Crystal record: LuMoN3 (Ama2)

This crystal was built from YMoN3 (Ama2) by replacing Y by Lu.

We optimised the atoms and lattice with plane-wave r2SCAN in VASP, keeping the symmetry. We then ran the hybrid HSE06 (VASP) on the result. For comparison we relaxed it with PBEsol (VASP) and the machine-learned potential PET-OMAD-S.

Computing times, on virtual CPUs of a shared Intel Xeon server
Method | k-points | One run
r2SCAN (VASP) | 7×5×5 | 4 min on 4 CPUs
PBEsol (VASP) | 7×5×5 | 4.7 min on 1 CPU
rSCAN (VASP) | 7×5×5 | 3.9 min on 4 CPUs
DD-r2SCANH (VASP) | 4×3×3 | 11 min on 16 CPUs
HSE06 (VASP) | 4×3×3 | 29 min on 16 CPUs
PET-OMAD-S | n/a | under 1 s on 1 CPU
One run is the wall time to compute the 10-atom cell from scratch, at fixed geometry with those k-points, plus any analysis of its bands, orbitals and charges, which differs between methods. One run of DD-r2SCANH (VASP) leaves out the run for its permittivity. Semilocal runs correct the energies, forces and stresses of HSE06 (VASP) for a coarse k-mesh, and a single run's time leaves them out.

Optical values are for the mean permittivity over polarisations, from direct transitions, broadened by 0.1 eV or more, and lack excitons, local fields and phonons. They have a k-mesh of their own (10×8×8), which can leave them a few per cent off. For HSE06 they come from the transitions of r2SCAN, all moved by the difference between the direct gaps, which can jump by a few tenths of an eV where that gap changes its k-point or its bands. The onset of absorption is not the band gap. In tests on known crystals, it was typically 23% too low in PBEsol and 8% too low in r2SCAN, but 9% too high with the hybrid HSE06. In tests on transparent crystals, the index at 589 nm was typically 11% too high in PBEsol and 6% too high in r2SCAN, and 3 or 4% off with the hybrid HSE06. The HSE06 k-mesh is coarse, which can put its gap about 0.05 eV off.

{"space_group": "Ama2 (No. 40)", "abc_angstrom": [3.68, 14.471, 5.291], "angles": [90, 90, 90], "sites": [["N", "4b", 0.25, 0.0557, 0.6563], ["N", "4b", 0.25, 0.2996, 0.2285], ["N", "4b", 0.75, 0.1123, 0.2215], ["Lu", "4b", 0.25, 0.1679, 0.001], ["Mo", "4b", 0.25, 0.4104, 0.052]]}

Lu has 6 N at 2.25 to 2.44 Å; Mo has 5 N at 1.78 to 2.17 Å.

At 0 K, PET-OMAD-S finds no imaginary vibration in a supercell of 20 atoms.

Property | Method and value
Band gap (eV) | r2SCAN gives 1.21, HSE06 gives 1.96, PBEsol gives 0.90
Formation energy (eV/atom) | r2SCAN gives −1.099, PBEsol gives −0.980, PET-OMAD-S gives −0.801
Volume per atom (Å³) | r2SCAN gives 14.09, PBEsol gives 13.83, PET-OMAD-S gives 13.77
Onset of strong absorption (10 per μm), in eV | r2SCAN gives 2.08, HSE06 gives 2.76, PBEsol gives 1.79
Reflectance at 589 nm (%) | r2SCAN gives 33.3, HSE06 gives 25.8, PBEsol gives 33.4
Refractive index at 589 nm | r2SCAN gives 3.65, HSE06 gives 3.07, PBEsol gives 3.57

In r2SCAN the gap is indirect; the valence edge is mainly N p; the conduction edge is mainly Mo d.